Computed properties of Pb2GeMgTe4 (Cmmm)

Pb2GeMgTe4 was modelled from Pb2SnHgTe4 (Cmmm; itself made from PbTe by substitution) by replacing Sn by Ge, then replacing Hg by Mg.

Method
Structure relaxed by r2SCAN in the program VASP. Also run on that structure: the hybrid HSE06 (VASP). Relaxed separately: PBEsol (VASP) and the machine-learned potential PET-OMat-S.

Computing times, on virtual CPUs of a shared Intel Xeon server
Method | k-points | One run
r2SCAN (VASP) | 5×5×8 | not given
r2SCAN (GPAW) | 5×5×8 | 3 min on 8 CPUs
PBEsol (VASP) | 5×5×8 | not given
HSE06 (VASP) | 6×6×8 | not given
PET-OMat-S | n/a | under 1 s on 1 CPU
One run is the wall time to compute the 8-atom cell from scratch, at fixed geometry with those k-points, plus any analysis of its bands, orbitals and charges, which differs between methods. HSE06 (VASP) takes its exact exchange from every second k-point along each axis.

A machine-learned potential finds that this structure, once disturbed, distorts and gains at least 23 meV per atom. Spin-orbit coupling is left out of the properties listed below, though the crystal holds Pb and Te.

Properties
Method | Band gap (eV) | Formation energy (eV/atom) | Volume per atom (Å³) | Bulk modulus (GPa)
r2SCAN | 0.11 | −0.417 | 31.21 | n/a
HSE06 | 0.25 | n/a | n/a | n/a
PBEsol | 0.00 | −0.341 | 30.09 | n/a
PET-OMat-S | n/a | −0.362 | 31.69 | 42

Stability
At 0 K, PET-OMat-S finds it unstable, with imaginary vibration at the zone centre (down to 73i cm⁻¹).

Structure
data_Pb2GeMgTe4
_symmetry_space_group_name_H-M 'Cmmm'
_symmetry_Int_Tables_number 65
_cell_length_a 8.903
_cell_length_b 12.562
_cell_length_c 4.464
_cell_angle_alpha 90
_cell_angle_beta 90
_cell_angle_gamma 90
loop_
_atom_site_label
_atom_site_fract_x
_atom_site_fract_y
_atom_site_fract_z
Ge1 0 0.5 0.5
Te1 0.2493 0 0
Te2 0 0.2462 0.5
Mg1 0 0 0.5
Pb1 0.25 0.25 0

Mg has 6 Te at 3.09 to 3.15 Å; Ge has 6 Te at 3.16 to 3.19 Å.